Relaxed structures from a DFT study of interstitial Ru in Ge (Fd-3m)

They can include metastable forms and reference structures, such as a clean host or a free molecule. Learned potentials proposed many of the starting structures, and made any amorphous part.

A periodic cell (Ge128Ru, charge -1, net moment 1 μB), relaxed in r2SCAN with forces of up to 0.11 eV/Å left:
129
Lattice="11.353 -11.353 0 11.353 0 11.353 0 -11.353 11.353" pbc="T T T"
Ge 10.65 -9.216 2.147
Ge 7.811 -6.395 2.132
Ge 2.134 -0.705 2.143
Ge 4.962 -3.526 2.161
Ge 12.061 -13.482 3.552
Ge 9.229 -10.645 3.555
Ge 6.385 -7.807 3.551
Ge 3.54 -4.964 3.562
Ge 10.647 -12.063 4.978
Ge 7.807 -9.227 4.974
Ge 13.505 -9.219 4.987
Ge 4.965 -6.39 4.973
Ge 10.649 -6.389 4.97
Ge 7.807 -3.561 4.959
Ge 2.126 -3.543 4.981
Ge 4.985 -0.695 4.995
Ge 12.056 -16.321 6.394
Ge 9.225 -13.485 6.391
Ge 14.906 -13.477 6.395
Ge 6.384 -10.647 6.39
Ge 12.075 -10.645 6.389
Ge 3.539 -7.807 6.388
Ge 9.229 -7.808 6.392
Ge 6.383 -4.967 6.389
Ge 10.647 -14.899 7.816
Ge 7.803 -12.069 7.812
Ge 13.5 -12.051 7.818
Ge 4.962 -9.227 7.806
Ge 10.656 -9.227 7.811
Ge 16.407 -9.19 7.839
Ge 2.119 -6.394 7.812
Ge 7.805 -6.388 7.808
Ge 13.503 -6.399 7.796
Ge 4.967 -3.551 7.816
Ge 10.65 -3.548 7.796
Ge 7.836 -0.744 7.799
Ge 12.04 -19.162 9.223
Ge 9.224 -16.333 9.217
Ge 14.896 -16.327 9.224
Ge 6.378 -13.491 9.225
Ge 12.073 -13.477 9.225
Ge 17.741 -13.476 9.222
Ge 3.533 -10.645 9.219
Ge 9.226 -10.645 9.223
Ge 14.95 -10.621 9.207
Ge 6.383 -7.806 9.227
Ge 12.077 -7.801 9.225
Ge 9.229 -4.963 9.219
Ge 7.81 -14.912 10.633
Ge 13.489 -14.9 10.647
Ge 4.958 -12.064 10.638
Ge 10.648 -12.066 10.643
Ge 16.335 -12.052 10.645
Ge 2.114 -9.224 10.639
Ge 7.807 -9.227 10.644
Ge 13.503 -9.232 10.63
Ge 4.965 -6.387 10.65
Ge 10.648 -6.385 10.642
Ge 7.81 -3.542 10.639
Ge 10.637 -17.742 10.65
Ge 19.131 -9.178 10.682
Ge 13.456 -3.525 10.654
Ge 10.645 -0.719 10.678
Ge 16.184 -6.262 10.775
Ge 9.226 -13.497 12.047
Ge 12.081 -10.645 12.045
Ge 12.063 -21.991 12.08
Ge 9.229 -19.165 12.071
Ge 14.892 -19.165 12.056
Ge 6.393 -16.28 12.106
Ge 12.064 -16.324 12.057
Ge 17.747 -16.315 12.056
Ge 3.545 -13.477 12.07
Ge 14.914 -13.477 12.056
Ge 20.566 -13.485 12.085
Ge 6.384 -10.651 12.056
Ge 17.749 -10.632 12.064
Ge 9.23 -7.806 12.06
Ge 14.854 -7.816 12.117
Ge 12.055 -4.964 12.073
Ge 13.483 -17.742 13.483
Ge 10.644 -14.91 13.478
Ge 16.327 -14.899 13.481
Ge 7.807 -12.086 13.461
Ge 13.492 -12.064 13.477
Ge 19.148 -12.057 13.495
Ge 4.961 -9.229 13.472
Ge 10.664 -9.232 13.462
Ge 16.321 -9.234 13.493
Ge 7.808 -6.383 13.476
Ge 13.448 -6.385 13.521
Ge 10.635 -3.554 13.497
Ge 9.243 -10.67 14.842
Ge 14.912 -21.996 14.915
Ge 12.078 -19.163 14.917
Ge 17.73 -19.155 14.874
Ge 9.223 -16.329 14.898
Ge 14.906 -16.322 14.896
Ge 20.57 -16.325 14.915
Ge 6.388 -13.467 14.918
Ge 12.07 -13.489 14.887
Ge 17.741 -13.482 14.91
Ge 14.895 -10.641 14.909
Ge 12.032 -7.807 14.926
Ge 7.822 -9.245 16.231
Ge 16.327 -17.74 16.314
Ge 13.484 -14.906 16.317
Ge 19.152 -14.903 16.33
Ge 10.646 -12.074 16.294
Ge 16.314 -12.066 16.324
Ge 13.472 -9.227 16.323
Ge 10.617 -6.396 16.355
Ge 17.802 -21.976 17.732
Ge 20.526 -19.197 17.725
Ge 12.072 -16.329 17.742
Ge 17.75 -16.342 17.743
Ge 9.234 -13.499 17.709
Ge 14.895 -13.483 17.743
Ge 12.041 -10.648 17.723
Ge 14.955 -19.174 17.756
Ge 16.323 -14.91 19.147
Ge 19.125 -17.747 19.203
Ge 13.464 -12.062 19.151
Ge 10.63 -9.242 19.168
Ru 19.028 -20.367 19.517
Ge 20.591 -22.047 20.607
Ge 14.858 -16.276 20.573
Ge 12.046 -13.47 20.582
Ge 17.609 -18.959 20.797

A periodic cell (Ge128Ru, charge +2, net moment 2 μB), relaxed in r2SCAN with forces of up to 0.12 eV/Å left:
129
Lattice="11.353 -11.353 0 11.353 0 11.353 0 -11.353 11.353" pbc="T T T"
Ge 10.659 -9.209 2.133
Ge 7.811 -6.375 2.127
Ge 4.971 -3.546 2.141
Ge 2.142 -0.706 2.129
Ge 12.072 -13.492 3.527
Ge 9.226 -10.643 3.52
Ge 6.379 -7.798 3.524
Ge 3.549 -4.968 3.551
Ge 10.683 -12.075 4.978
Ge 7.795 -9.188 4.977
Ge 13.49 -9.223 4.976
Ge 4.976 -6.383 4.971
Ge 10.646 -6.381 4.977
Ge 2.135 -3.543 4.973
Ge 7.811 -3.542 4.969
Ge 4.976 -0.705 4.969
Ru 7.804 -12.066 5.157
Ge 12.07 -16.325 6.375
Ge 9.336 -13.588 6.407
Ge 14.91 -13.476 6.385
Ge 12.069 -10.633 6.397
Ge 6.282 -10.533 6.409
Ge 3.544 -7.797 6.373
Ge 9.236 -7.802 6.397
Ge 6.392 -4.96 6.384
Ge 7.807 -12.059 7.798
Ge 13.493 -12.06 7.805
Ge 10.655 -9.214 7.814
Ge 16.324 -9.226 7.815
Ge 2.128 -6.387 7.82
Ge 7.808 -6.378 7.804
Ge 13.485 -6.385 7.81
Ge 4.974 -3.543 7.805
Ge 10.644 -3.545 7.815
Ge 7.809 -0.707 7.804
Ge 10.701 -14.954 7.904
Ge 4.913 -9.167 7.903
Ge 12.058 -19.163 9.226
Ge 14.907 -16.314 9.22
Ge 6.39 -13.478 9.2
Ge 17.745 -13.478 9.221
Ge 9.225 -10.642 9.2
Ge 14.9 -10.64 9.23
Ge 12.069 -7.798 9.235
Ge 9.229 -4.97 9.228
Ge 9.205 -16.34 9.253
Ge 12.088 -13.46 9.253
Ge 3.528 -10.663 9.251
Ge 6.408 -7.78 9.252
Ge 16.32 -12.067 10.638
Ge 13.482 -9.222 10.648
Ge 19.162 -9.222 10.64
Ge 10.644 -6.388 10.65
Ge 16.323 -6.382 10.649
Ge 7.803 -3.551 10.638
Ge 10.649 -0.704 10.643
Ge 10.649 -17.749 10.66
Ge 7.802 -14.888 10.652
Ge 13.495 -14.906 10.66
Ge 4.978 -12.067 10.651
Ge 10.637 -12.055 10.65
Ge 2.121 -9.218 10.66
Ge 7.812 -9.231 10.65
Ge 4.962 -6.372 10.66
Ge 13.485 -3.546 10.651
Ge 20.593 -13.497 12.048
Ge 17.724 -10.629 12.048
Ge 12.064 -22 12.07
Ge 9.218 -19.161 12.068
Ge 14.903 -19.156 12.07
Ge 6.383 -16.311 12.065
Ge 12.064 -16.319 12.069
Ge 17.747 -16.315 12.067
Ge 3.558 -13.486 12.066
Ge 9.227 -13.478 12.068
Ge 14.905 -13.474 12.066
Ge 6.389 -10.642 12.068
Ge 12.058 -10.636 12.064
Ge 9.231 -7.812 12.066
Ge 14.895 -7.796 12.06
Ge 12.07 -4.975 12.061
Ge 19.159 -12.063 13.431
Ge 13.483 -17.738 13.49
Ge 10.647 -14.899 13.49
Ge 16.305 -14.915 13.486
Ge 7.809 -12.059 13.489
Ge 13.472 -12.067 13.478
Ge 4.97 -9.221 13.49
Ge 10.645 -9.224 13.492
Ge 16.313 -9.217 13.471
Ge 7.801 -6.396 13.479
Ge 13.483 -6.386 13.49
Ge 10.651 -3.555 13.471
Ge 14.906 -21.994 14.908
Ge 12.07 -19.152 14.915
Ge 17.742 -19.159 14.91
Ge 9.228 -16.318 14.909
Ge 14.896 -16.326 14.916
Ge 20.586 -16.327 14.879
Ge 6.392 -13.477 14.906
Ge 12.063 -13.48 14.909
Ge 17.736 -13.482 14.872
Ge 9.228 -10.643 14.907
Ge 14.894 -10.636 14.878
Ge 12.066 -7.802 14.905
Ge 16.32 -17.745 16.33
Ge 13.477 -14.903 16.33
Ge 19.172 -14.936 16.334
Ge 10.642 -12.064 16.327
Ge 16.283 -12.046 16.337
Ge 7.808 -9.227 16.325
Ge 13.48 -9.229 16.326
Ge 10.639 -6.388 16.326
Ge 17.742 -21.993 17.746
Ge 20.577 -19.161 17.743
Ge 9.228 -13.482 17.746
Ge 12.059 -10.645 17.742
Ge 14.904 -19.16 17.751
Ge 12.062 -16.318 17.752
Ge 17.73 -16.324 17.752
Ge 14.896 -13.492 17.752
Ge 19.159 -17.745 19.161
Ge 16.313 -14.907 19.168
Ge 13.474 -12.063 19.161
Ge 10.641 -9.228 19.164
Ge 20.576 -21.999 20.581
Ge 17.738 -19.154 20.584
Ge 14.897 -16.323 20.589
Ge 12.066 -13.483 20.586

A periodic cell (Ge128Ru), relaxed in r2SCAN:
129
Lattice="11.353 -11.353 0 11.353 0 11.353 0 -11.353 11.353" pbc="T T T"
Ge 10.642 -9.224 2.132
Ge 7.878 -6.402 2.116
Ge 4.954 -3.457 2.099
Ge 2.127 -0.713 2.135
Ru 4.544 -6.814 2.573
Ge 6.599 -7.913 3.523
Ge 3.455 -4.77 3.473
Ge 12.072 -13.499 3.562
Ge 9.223 -10.646 3.557
Ge 4.922 -6.494 4.939
Ge 10.648 -12.07 4.974
Ge 13.481 -9.221 4.969
Ge 10.643 -6.383 4.968
Ge 7.787 -3.561 4.964
Ge 4.963 -0.709 4.976
Ge 7.86 -9.267 5.088
Ge 2.12 -3.527 5.068
Ge 6.336 -5.015 6.327
Ge 12.043 -16.347 6.42
Ge 9.225 -13.485 6.396
Ge 14.916 -13.459 6.441
Ge 6.358 -10.673 6.424
Ge 12.065 -10.642 6.393
Ge 3.527 -7.827 6.414
Ge 9.254 -7.784 6.44
Ge 10.633 -14.904 7.824
Ge 7.808 -12.079 7.827
Ge 13.477 -12.041 7.831
Ge 4.957 -9.227 7.826
Ge 10.667 -9.227 7.83
Ge 16.314 -9.225 7.801
Ge 2.126 -6.399 7.831
Ge 7.779 -6.376 7.8
Ge 13.474 -6.384 7.802
Ge 4.974 -3.573 7.803
Ge 10.63 -3.551 7.809
Ge 7.798 -0.72 7.814
Ge 12.062 -19.169 9.235
Ge 14.898 -16.32 9.238
Ge 12.059 -13.48 9.237
Ge 17.736 -13.502 9.231
Ge 3.535 -10.639 9.229
Ge 9.226 -10.642 9.236
Ge 14.904 -10.629 9.247
Ge 6.383 -7.805 9.235
Ge 12.075 -7.802 9.249
Ge 9.201 -4.965 9.228
Ge 9.202 -16.309 9.252
Ge 6.397 -13.505 9.254
Ge 16.329 -6.358 10.534
Ge 10.657 -17.732 10.625
Ge 16.317 -12.071 10.637
Ge 4.976 -12.04 10.616
Ge 7.808 -9.22 10.649
Ge 19.157 -9.215 10.641
Ge 10.63 -6.384 10.633
Ge 13.488 -3.538 10.636
Ge 7.747 -14.963 10.716
Ge 13.482 -14.896 10.652
Ge 10.635 -12.068 10.654
Ge 2.122 -9.231 10.658
Ge 13.476 -9.231 10.69
Ge 4.962 -6.389 10.652
Ge 7.805 -3.545 10.662
Ge 10.637 -0.715 10.656
Ge 14.92 -7.725 11.947
Ge 9.261 -19.159 12.034
Ge 3.546 -13.429 12.024
Ge 17.71 -10.623 12.046
Ge 12.069 -4.981 12.037
Ge 12.056 -22.004 12.082
Ge 14.896 -19.16 12.075
Ge 12.058 -16.316 12.068
Ge 17.734 -16.322 12.075
Ge 9.204 -13.494 12.063
Ge 14.896 -13.476 12.073
Ge 20.575 -13.479 12.089
Ge 12.046 -10.654 12.093
Ge 6.384 -10.638 12.067
Ge 9.224 -7.803 12.073
Ge 6.281 -16.422 12.161
Ge 13.476 -17.736 13.483
Ge 10.642 -14.892 13.482
Ge 16.316 -14.898 13.485
Ge 7.805 -12.056 13.482
Ge 13.475 -12.07 13.498
Ge 19.14 -12.043 13.486
Ge 4.964 -9.226 13.487
Ge 10.627 -9.227 13.498
Ge 7.802 -6.386 13.488
Ge 10.658 -3.561 13.487
Ge 16.37 -9.271 13.59
Ge 13.41 -6.341 13.575
Ge 14.897 -21.999 14.91
Ge 12.06 -19.158 14.908
Ge 17.737 -19.161 14.911
Ge 9.236 -16.306 14.909
Ge 14.895 -16.317 14.907
Ge 20.581 -16.322 14.908
Ge 6.392 -13.463 14.912
Ge 12.053 -13.485 14.911
Ge 17.735 -13.476 14.906
Ge 14.889 -10.663 14.926
Ge 9.21 -10.646 14.913
Ge 12.03 -7.816 14.933
Ge 16.318 -17.735 16.318
Ge 13.475 -14.901 16.324
Ge 19.163 -14.895 16.314
Ge 10.626 -12.071 16.324
Ge 16.304 -12.078 16.327
Ge 7.798 -9.227 16.333
Ge 13.468 -9.235 16.332
Ge 10.621 -6.399 16.337
Ge 14.899 -19.152 17.743
Ge 12.053 -16.318 17.746
Ge 17.741 -16.312 17.733
Ge 9.206 -13.494 17.744
Ge 14.89 -13.479 17.75
Ge 12.044 -10.652 17.747
Ge 17.733 -22.005 17.752
Ge 20.57 -19.163 17.76
Ge 19.165 -17.726 19.149
Ge 16.331 -14.879 19.139
Ge 13.468 -12.063 19.163
Ge 10.634 -9.234 19.171
Ge 17.763 -19.164 20.542
Ge 14.891 -16.278 20.531
Ge 20.569 -22.007 20.592
Ge 12.049 -13.484 20.584

A periodic cell (Ge128Ru), relaxed in r2SCAN with forces of up to 0.19 eV/Å left:
129
Lattice="11.353 -11.353 0 11.353 0 11.353 0 -11.353 11.353" pbc="T T T"
Ge 10.665 -9.225 2.091
Ge 7.811 -6.356 2.124
Ge 4.996 -3.545 2.121
Ge 2.133 -0.692 2.093
Ge 12.08 -13.462 3.535
Ge 9.245 -10.626 3.536
Ge 6.399 -7.79 3.54
Ge 3.563 -4.955 3.54
Ge 7.828 -9.206 4.947
Ge 13.501 -9.207 4.944
Ge 10.652 -6.399 4.903
Ge 2.147 -3.525 4.947
Ge 4.958 -0.703 4.905
Ge 10.656 -12.051 4.952
Ge 4.98 -6.374 4.959
Ge 7.826 -3.527 4.995
Ge 12.08 -16.3 6.366
Ge 9.235 -13.473 6.373
Ge 14.913 -13.462 6.366
Ge 6.407 -10.629 6.367
Ge 12.081 -10.627 6.363
Ge 3.56 -7.795 6.378
Ge 9.245 -7.795 6.367
Ge 6.396 -4.957 6.389
Ge 10.66 -14.887 7.786
Ge 7.822 -12.049 7.786
Ge 13.495 -12.044 7.783
Ge 4.992 -9.209 7.786
Ge 10.663 -9.214 7.783
Ge 16.35 -9.218 7.773
Ge 2.149 -6.36 7.785
Ge 7.801 -6.41 7.784
Ge 13.495 -6.361 7.774
Ge 10.781 -3.748 7.807
Ge 4.947 -3.549 7.783
Ge 7.62 -0.561 7.824
Ru 9.776 -1.58 8.688
Ge 12.081 -19.127 9.199
Ge 9.239 -16.306 9.211
Ge 14.916 -16.321 9.227
Ge 6.401 -13.468 9.212
Ge 12.081 -13.468 9.208
Ge 17.64 -13.414 9.19
Ge 3.577 -10.632 9.2
Ge 9.239 -10.628 9.209
Ge 14.916 -10.625 9.202
Ge 6.384 -7.795 9.227
Ge 12.083 -7.792 9.201
Ge 9.287 -5.071 9.191
Ge 8.255 -3.099 10.19
Ge 10.657 -17.726 10.627
Ge 7.821 -14.887 10.625
Ge 13.496 -14.885 10.627
Ge 4.981 -12.053 10.628
Ge 10.662 -12.046 10.619
Ge 2.189 -9.167 10.596
Ge 7.822 -9.212 10.627
Ge 13.504 -9.204 10.611
Ge 16.327 -6.379 10.619
Ge 16.273 -12.046 10.667
Ge 19.154 -9.201 10.7
Ge 10.662 -6.434 10.666
Ge 5.056 -6.299 10.662
Ge 13.497 -3.547 10.691
Ge 10.632 -0.7 10.759
Ge 17.967 -16.095 11.826
Ge 12.125 -21.941 11.992
Ge 14.959 -19.105 12.021
Ge 6.397 -16.312 12.039
Ge 12.079 -16.309 12.046
Ge 9.242 -13.465 12.044
Ge 6.398 -10.631 12.046
Ge 12.085 -10.623 12.036
Ge 14.912 -7.793 12.05
Ge 9.242 -19.128 12.073
Ge 3.577 -13.469 12.069
Ge 14.902 -13.487 12.084
Ge 17.731 -10.651 12.073
Ge 9.222 -7.806 12.083
Ge 12.056 -4.974 12.071
Ge 20.6 -13.453 12.18
Ge 16.412 -14.925 13.382
Ge 7.786 -6.295 13.381
Ge 13.514 -17.725 13.45
Ge 10.658 -14.887 13.46
Ge 7.82 -12.052 13.46
Ge 13.495 -12.039 13.462
Ge 19.134 -12.045 13.527
Ge 4.986 -9.196 13.453
Ge 10.667 -9.216 13.463
Ge 16.325 -9.208 13.476
Ge 13.498 -6.38 13.476
Ge 10.662 -3.568 13.521
Ge 17.772 -19.094 14.831
Ge 14.967 -16.293 14.831
Ge 14.901 -21.972 14.857
Ge 12.091 -19.162 14.854
Ge 9.235 -16.291 14.892
Ge 20.569 -16.333 14.896
Ge 6.414 -13.475 14.89
Ge 12.08 -13.459 14.866
Ge 17.723 -13.493 14.898
Ge 9.247 -10.631 14.867
Ge 14.906 -10.626 14.899
Ge 12.08 -7.802 14.897
Ge 13.555 -14.858 16.241
Ge 7.85 -9.154 16.242
Ge 16.343 -17.72 16.284
Ge 19.166 -14.894 16.308
Ge 10.661 -12.048 16.29
Ge 16.338 -12.046 16.298
Ge 13.485 -9.222 16.325
Ge 10.662 -6.368 16.297
Ge 17.737 -21.929 17.585
Ge 12.141 -16.334 17.581
Ge 14.927 -19.137 17.713
Ge 20.601 -19.124 17.718
Ge 17.748 -16.313 17.73
Ge 9.273 -13.456 17.722
Ge 14.937 -13.46 17.719
Ge 12.06 -10.647 17.744
Ge 19.171 -17.729 19.146
Ge 16.333 -14.89 19.146
Ge 13.518 -12.058 19.136
Ge 10.654 -9.186 19.136
Ge 20.493 -21.878 20.511
Ge 12.169 -13.579 20.492
Ge 17.758 -19.159 20.564
Ge 14.901 -16.3 20.564

A periodic cell (Ge54Ru), relaxed in r2SCAN with forces of up to 0.15 eV/Å left:
55
Lattice="8.5147 -8.5147 0 8.5147 0 8.5147 0 -8.5147 8.5147" pbc="T T T"
Ge 7.816 -6.369 2.147
Ge 4.981 -3.53 2.145
Ge 2.183 -0.645 2.221
Ge 9.219 -10.648 3.532
Ge 6.39 -7.812 3.543
Ge 3.543 -4.961 3.542
Ge 4.966 -6.387 4.942
Ge 7.828 -3.519 4.949
Ge 7.808 -9.232 4.958
Ge 10.698 -6.3 4.999
Ge 2.124 -3.543 4.956
Ge 5.045 -0.649 4.989
Ge 9.184 -13.493 6.337
Ge 6.373 -10.69 6.337
Ge 12.076 -10.598 6.333
Ge 3.533 -7.822 6.34
Ge 9.267 -7.794 6.334
Ge 6.399 -4.952 6.34
Ge 4.95 -9.264 7.729
Ge 2.092 -6.404 7.73
Ge 7.841 -6.37 7.728
Ge 4.981 -3.511 7.728
Ge 7.794 -12.076 7.778
Ge 10.66 -9.208 7.776
Ge 13.482 -6.381 7.87
Ge 10.567 -3.471 7.967
Ge 7.871 -0.782 7.964
Ge 12.032 -13.452 9.077
Ge 6.418 -7.839 9.075
Ge 6.39 -13.476 9.229
Ge 9.229 -10.643 9.167
Ge 12.064 -7.811 9.23
Ge 9.274 -16.286 9.278
Ge 14.866 -10.702 9.28
Ge 3.578 -10.583 9.283
Ge 9.171 -5.003 9.277
Ge 4.97 -6.387 10.389
Ge 10.646 -12.067 10.56
Ge 7.807 -9.22 10.557
Ge 13.464 -9.245 10.665
Ge 10.633 -6.405 10.659
Ge 7.738 -3.618 10.731
Ge 12.193 -16.182 12.026
Ge 14.765 -13.629 12.035
Ge 9.259 -13.452 12.04
Ge 12.035 -10.689 12.045
Ge 6.416 -10.602 12.036
Ge 9.194 -7.836 12.037
Ge 13.409 -12.129 13.506
Ge 10.619 -9.255 13.464
Ge 7.755 -6.464 13.504
Ru 13.473 -14.903 13.836
Ge 9.22 -10.642 14.929
Ge 15.024 -16.438 15.042
Ge 11.941 -13.356 15.055

A periodic cell (Ge128Ru), relaxed in r2SCAN with forces of up to 0.12 eV/Å left:
129
Lattice="11.353 -11.353 0 11.353 0 11.353 0 -11.353 11.353" pbc="T T T"
Ge 10.646 -9.212 2.156
Ge 7.815 -6.381 2.156
Ge 4.97 -3.518 2.165
Ge 2.154 -0.707 2.16
Ge 12.064 -13.485 3.558
Ge 9.229 -10.647 3.565
Ge 6.382 -7.801 3.566
Ge 3.546 -4.966 3.56
Ge 10.649 -12.068 4.982
Ge 7.806 -9.224 4.975
Ge 13.496 -9.215 4.976
Ge 4.962 -6.382 4.984
Ge 10.653 -6.374 4.979
Ge 2.128 -3.549 4.974
Ge 7.813 -3.531 4.98
Ge 4.997 -0.674 5.024
Ge 12.055 -16.326 6.391
Ge 9.222 -13.495 6.392
Ge 14.905 -13.477 6.39
Ge 6.383 -10.648 6.391
Ge 12.074 -10.641 6.391
Ge 3.535 -7.81 6.393
Ge 9.229 -7.801 6.391
Ge 6.388 -4.956 6.394
Ge 10.639 -14.911 7.811
Ge 7.804 -12.069 7.802
Ge 13.491 -12.059 7.81
Ge 4.962 -9.226 7.802
Ge 10.65 -9.223 7.802
Ge 16.36 -9.169 7.846
Ge 2.119 -6.389 7.81
Ge 7.808 -6.379 7.803
Ge 13.5 -6.382 7.805
Ge 4.972 -3.535 7.811
Ge 10.648 -3.526 7.807
Ge 7.856 -0.665 7.841
Ge 12.031 -19.164 9.217
Ge 9.218 -16.356 9.217
Ge 14.903 -16.32 9.224
Ge 6.383 -13.496 9.217
Ge 12.061 -13.481 9.225
Ge 17.745 -13.443 9.215
Ge 3.534 -10.647 9.217
Ge 9.227 -10.646 9.219
Ge 14.935 -10.638 9.215
Ge 6.385 -7.804 9.219
Ge 12.075 -7.801 9.217
Ge 9.229 -4.953 9.217
Ge 7.805 -14.921 10.622
Ge 13.482 -14.9 10.637
Ge 4.957 -12.074 10.627
Ge 10.644 -12.062 10.639
Ge 2.11 -9.225 10.623
Ge 7.806 -9.225 10.63
Ge 13.502 -9.223 10.621
Ge 4.968 -6.385 10.637
Ge 10.653 -6.375 10.629
Ge 7.806 -3.526 10.62
Ge 10.64 -17.745 10.651
Ge 16.325 -12.055 10.653
Ge 19.154 -9.221 10.705
Ge 13.482 -3.547 10.659
Ge 16.248 -6.309 10.772
Ge 10.713 -0.776 10.769
Ge 14.882 -19.163 12.036
Ge 17.745 -16.299 12.035
Ge 9.22 -13.503 12.037
Ge 6.377 -10.65 12.037
Ge 12.083 -10.638 12.036
Ge 9.231 -7.799 12.039
Ge 12.093 -21.973 12.115
Ge 9.223 -19.157 12.077
Ge 6.408 -16.285 12.117
Ge 12.063 -16.323 12.058
Ge 3.551 -13.478 12.077
Ge 14.902 -13.48 12.059
Ge 20.555 -13.512 12.111
Ge 17.74 -10.644 12.08
Ge 14.872 -7.828 12.111
Ge 12.059 -4.97 12.076
Ge 7.797 -12.085 13.439
Ge 4.944 -9.231 13.442
Ge 10.667 -9.216 13.442
Ge 7.813 -6.363 13.441
Ge 13.479 -17.743 13.47
Ge 10.642 -14.905 13.468
Ge 16.324 -14.897 13.469
Ge 13.486 -12.058 13.469
Ge 19.149 -12.068 13.51
Ge 16.317 -9.235 13.51
Ge 13.458 -6.39 13.511
Ge 10.639 -3.574 13.512
Ge 17.714 -19.132 14.804
Ge 9.25 -10.671 14.802
Ge 14.923 -21.986 14.925
Ge 12.069 -19.148 14.916
Ge 9.233 -16.31 14.916
Ge 14.899 -16.318 14.881
Ge 20.567 -16.344 14.925
Ge 6.397 -13.454 14.929
Ge 12.066 -13.485 14.879
Ge 17.73 -13.492 14.917
Ge 14.894 -10.653 14.917
Ge 12.04 -7.814 14.924
Ge 7.809 -9.223 16.134
Ge 16.322 -17.741 16.278
Ge 13.482 -14.9 16.304
Ge 19.149 -14.919 16.333
Ge 10.643 -12.061 16.275
Ge 16.311 -12.073 16.331
Ge 13.467 -9.234 16.329
Ge 10.61 -6.421 16.375
Ge 17.829 -21.903 17.704
Ge 20.487 -19.252 17.711
Ge 14.93 -19.15 17.728
Ge 17.729 -16.354 17.733
Ge 12.073 -16.308 17.746
Ge 14.891 -13.494 17.747
Ge 9.235 -13.449 17.729
Ge 12.034 -10.657 17.726
Ge 19.11 -17.784 19.195
Ge 16.316 -14.921 19.159
Ge 13.464 -12.068 19.158
Ge 10.608 -9.273 19.191
Ru 19.15 -20.578 19.503
Ge 14.889 -16.312 20.597
Ge 12.071 -13.488 20.599
Ge 20.69 -22.101 20.714
Ge 17.625 -19.045 20.723

A periodic cell (Ge54Ru, charge -2), relaxed in r2SCAN with forces of up to 0.18 eV/Å left:
55
Lattice="8.5147 -8.5147 0 8.5147 0 8.5147 0 -8.5147 8.5147" pbc="T T T"
Ge 7.791 -6.413 2.129
Ge 4.936 -3.559 2.125
Ge 2.141 -0.708 2.114
Ge 9.218 -10.633 3.542
Ge 6.359 -7.784 3.579
Ge 3.551 -4.984 3.586
Ge 7.814 -3.554 4.913
Ge 4.965 -0.711 4.947
Ge 7.794 -9.225 4.962
Ge 4.956 -6.395 4.994
Ge 10.612 -6.399 4.979
Ge 2.124 -3.537 4.958
Ge 3.42 -7.9 6.328
Ge 9.22 -13.476 6.383
Ge 6.375 -10.634 6.404
Ge 12.04 -10.609 6.386
Ge 9.182 -7.79 6.41
Ge 6.401 -4.848 6.38
Ru 5.239 -6.721 7.477
Ge 2.106 -6.43 7.735
Ge 7.79 -12.073 7.783
Ge 4.972 -9.209 7.756
Ge 10.626 -9.197 7.786
Ge 7.736 -6.403 7.766
Ge 13.476 -6.39 7.802
Ge 10.624 -3.555 7.837
Ge 4.991 -3.461 7.77
Ge 7.821 -0.719 7.797
Ge 12.19 -13.595 9.114
Ge 9.23 -16.316 9.23
Ge 6.383 -13.484 9.242
Ge 9.262 -10.69 9.194
Ge 3.575 -10.619 9.201
Ge 12.05 -7.802 9.244
Ge 9.169 -5.01 9.204
Ge 14.906 -10.619 9.251
Ge 6.393 -7.841 9.363
Ge 10.717 -12.163 10.547
Ge 7.833 -9.278 10.621
Ge 10.633 -6.365 10.641
Ge 7.8 -3.555 10.637
Ge 13.491 -9.206 10.654
Ge 5.001 -6.406 10.718
Ge 9.243 -13.49 12.033
Ge 6.379 -10.653 12.044
Ge 12.062 -10.692 12.017
Ge 9.21 -7.816 12.035
Ge 12.043 -16.312 12.09
Ge 14.897 -13.462 12.102
Ge 10.604 -9.287 13.401
Ge 13.48 -12.048 13.495
Ge 7.812 -6.389 13.467
Ge 14.906 -16.326 14.901
Ge 12.042 -13.479 14.911
Ge 9.224 -10.675 14.886
